Relaxed structures: GeSi3O8

One point defect at a time was put into GeSi3O8: O vacancy (site 1 of 3); Si vacancy (site 1 of 2); Si vacancy (site 2 of 2). The perfect cell has 36 atoms. Its lattice was held, and the atoms relaxed.

A neutral O vacancy (site 1 of 3) in GeSi3O8 (C2/m), 36-atom cell, relaxed in PBE (VASP):
35
Lattice="-4.2691 2.7497 -4.2806 4.3062 2.7497 -4.3177 0.0185 -5.4995 -4.2991" pbc="T T T"
Ge 0.041 -0.013 -10.748
Si 0.036 2.745 -10.709
O 0.918 -1.441 -9.923
O 0.868 1.438 -9.878
O -1.237 -0.051 -9.289
Si -2.227 -1.361 -8.705
Si 2.184 -1.359 -8.625
Si -2.078 1.383 -8.551
Si 2.171 1.386 -8.604
O 1.388 -0.001 -7.87
O -2.882 -2.7 -7.794
O 1.344 -2.713 -7.763
O -2.87 -0.051 -7.687
O 1.371 2.758 -7.735
O 3.475 -1.309 -7.314
O -0.838 1.457 -7.289
O -0.82 4.065 -7.294
Ge -0.111 -0.188 -6.578
Si 0.056 2.719 -6.455
Si 0.071 -2.685 -6.414
O 0.846 -4.054 -5.629
O -3.405 1.333 -5.578
O 0.844 1.395 -5.624
O 0.973 -1.482 -5.519
O -1.295 -2.705 -5.184
O 2.988 0.01 -5.154
O -1.298 2.799 -5.101
O 2.98 2.757 -5.085
O -1.316 0.004 -5.022
Si 2.114 1.373 -4.358
Si -2.105 1.389 -4.276
O 1.34 0.015 -3.525
O -0.824 -1.457 -2.997
O -0.832 1.487 -2.993
Ge -0.017 -0.002 -2.189

A neutral Si vacancy (site 1 of 2) in GeSi3O8 (C2/m), 36-atom cell, spin-polarized, relaxed in PBE (VASP):
{"group": "P-1", "cell": {"a": 6.642, "b": 6.689, "c": 6.98, "alpha": 85.68, "beta": 86.04, "gamma": 80.07}, "sites": [["Ge", "1a", 0, 0, 0], ["Ge", "2i", 0.3348, 0.3273, 0.3332], ["O", "2i", 0.0472, 0.7359, 0.8925], ["O", "2i", 0.0784, 0.2807, 0.4447], ["O", "2i", 0.0873, 0.8775, 0.2432], ["O", "2i", 0.1091, 0.4227, 0.7674], ["O", "2i", 0.2201, 0.909, 0.5696], ["O", "2i", 0.2421, 0.0569, 0.887], ["O", "2i", 0.2554, 0.4475, 0.0912], ["O", "2i", 0.2887, 0.5918, 0.4447], ["O", "2i", 0.3742, 0.0697, 0.2441], ["O", "2i", 0.4082, 0.2143, 0.5783], ["O", "2i", 0.4118, 0.6207, 0.7774], ["O", "2i", 0.4393, 0.7279, 0.1165], ["Si", "1c", 0, 0.5, 0], ["Si", "1e", 0.5, 0.5, 0], ["Si", "2i", 0.1625, 0.1639, 0.6688], ["Si", "2i", 0.167, 0.6668, 0.6662], ["Si", "2i", 0.3397, 0.832, 0.3282]]}

A neutral Si vacancy (site 2 of 2) in GeSi3O8 (C2/m), 36-atom cell, spin-polarized, relaxed in PBE (VASP):
{"group": "P-1", "cell": {"a": 6.642, "b": 6.689, "c": 6.98, "alpha": 85.68, "beta": 86.04, "gamma": 80.07}, "sites": [["Ge", "1h", 0.5, 0.5, 0.5], ["Ge", "2i", 0.1591, 0.1544, 0.1814], ["O", "2i", 0.0585, 0.729, 0.3938], ["O", "2i", 0.0877, 0.287, 0.9281], ["O", "2i", 0.1001, 0.8778, 0.7403], ["O", "2i", 0.12, 0.4173, 0.2744], ["O", "2i", 0.2165, 0.8997, 0.0665], ["O", "2i", 0.2479, 0.4445, 0.6109], ["O", "2i", 0.264, 0.0383, 0.4042], ["O", "2i", 0.2823, 0.5835, 0.9388], ["O", "2i", 0.3837, 0.0784, 0.7356], ["O", "2i", 0.4181, 0.2169, 0.0584], ["O", "2i", 0.4238, 0.619, 0.2588], ["O", "2i", 0.4538, 0.7592, 0.6098], ["Si", "1f", 0.5, 0, 0.5], ["Si", "1g", 0, 0.5, 0.5], ["Si", "2i", 0.1647, 0.661, 0.1691], ["Si", "2i", 0.3312, 0.3308, 0.8372], ["Si", "2i", 0.3357, 0.8309, 0.8375]]}
